Relaxed structures: TiNb2CN2

In TiNb2CN2, every Nb atom was replaced by Mo, Hf or Ta. Each began in the structure of TiNb2CN2, and the atoms and the lattice relaxed within its symmetry.

TiNb2CN2 (P-3m1), relaxed in PBEsol (VASP):
{"group": "P-3m1", "cell": {"a": 3.076, "c": 7.54}, "sites": [["C", "1b", 0, 0, 0.5], ["N", "2d", "1/3", "2/3", 0.1556], ["Nb", "2d", "1/3", "2/3", 0.6675], ["Ti", "1a", 0, 0, 0]]}

TiMo2CN2 (P-3m1), held on the lattice of TiNb2CN2, relaxed in PBEsol (VASP):
{"group": "P-3m1", "cell": {"a": 3.076, "c": 7.54}, "sites": [["C", "1b", 0, 0, 0.5], ["Mo", "2d", "1/3", "2/3", 0.6712], ["N", "2d", "1/3", "2/3", 0.156], ["Ti", "1a", 0, 0, 0]]}
